Relaxed structures: Fe5Pt6Ni

In Fe5Pt6Ni, every Ni atom was replaced by Mn, Co or Pd. Each began in the structure of Fe5Pt6Ni, and the atoms and the lattice relaxed within its symmetry.

Fe5Pt6Ni (Cmmm), spin-polarized, relaxed in PBEsol (Quantum ESPRESSO):
{"group": "Cmmm", "cell": {"a": 3.808, "b": 11.41, "c": 7.36}, "sites": [["Fe", "2a", 0, 0, 0], ["Fe", "4i", 0, 0.3299, 0], ["Fe", "4j", 0, 0.337, 0.5], ["Ni", "2d", 0, 0, 0.5], ["Pt", "4l", 0, 0.5, 0.248], ["Pt", "8n", 0, 0.1665, 0.2525]]}

Fe5Pt6Mn (Cmmm), spin-polarized, relaxed in r2SCAN (VASP):
{"group": "Cmmm", "cell": {"a": 3.904, "b": 11.71, "c": 7.406}, "sites": [["Fe", "2a", 0, 0, 0], ["Fe", "4i", 0, 0.3354, 0], ["Fe", "4j", 0, 0.3254, 0.5], ["Mn", "2d", 0, 0, 0.5], ["Pt", "4l", 0, 0.5, 0.2513], ["Pt", "8n", 0, 0.1672, 0.245]]}

Fe5Pt6Pd (Cmmm), spin-polarized, relaxed in PBEsol (Quantum ESPRESSO):
{"group": "Cmmm", "cell": {"a": 3.814, "b": 11.457, "c": 7.506}, "sites": [["Fe", "2a", 0, 0, 0], ["Fe", "4i", 0, 0.3296, 0], ["Fe", "4j", 0, 0.3324, 0.5], ["Pd", "2d", 0, 0, 0.5], ["Pt", "4l", 0, 0.5, 0.2379], ["Pt", "8n", 0, 0.1678, 0.2464]]}
